Relaxed structures: KScIn2Br6

The K and In atoms of KScIn2Br6 were arranged in different patterns on the sites that they share. All patterns used one cell of 20 atoms with 6 of these sites, and the atoms and the lattice relaxed.

KScIn2Br6 (R3), R3 order with 100% unlike pairs, relaxed in HSE06 (VASP):
{"group": "R3", "cell": {"a": 8.009, "c": 20.148}, "sites": [["Br", "9b", 0.0317, 0.4229, 0.2314], ["Br", "9b", 0.0879, 0.7014, 0.0782], ["In", "3a", 0, 0, 0.2893], ["In", "3a", 0, 0, 0.7927], ["K", "3a", 0, 0, 0.0001], ["Sc", "3a", 0, 0, 0.4935]]}

KScIn2Br6 (R3), R3 order with 100% unlike pairs, relaxed in PBEsol (VASP):
{"group": "R3", "cell": {"a": 7.858, "c": 19.484}, "sites": [["Br", "9b", 0.0318, 0.4142, 0.2331], ["Br", "9b", 0.0754, 0.6841, 0.0754], ["In", "3a", 0, 0, 0.2859], ["In", "3a", 0, 0, 0.7977], ["K", "3a", 0, 0, 0.0022], ["Sc", "3a", 0, 0, 0.493]]}

KScIn2Br6 (R3), R3 order with 100% unlike pairs, relaxed in r2SCAN (VASP):
{"group": "R3", "cell": {"a": 8.027, "c": 19.201}, "sites": [["Br", "9b", 0.0302, 0.7525, 0.591], ["Br", "9b", 0.091, 0.3646, 0.0971], ["In", "3a", 0, 0, 0.2107], ["In", "3a", 0, 0, 0.7185], ["K", "3a", 0, 0, 0.9972], ["Sc", "3a", 0, 0, 0.5049]]}
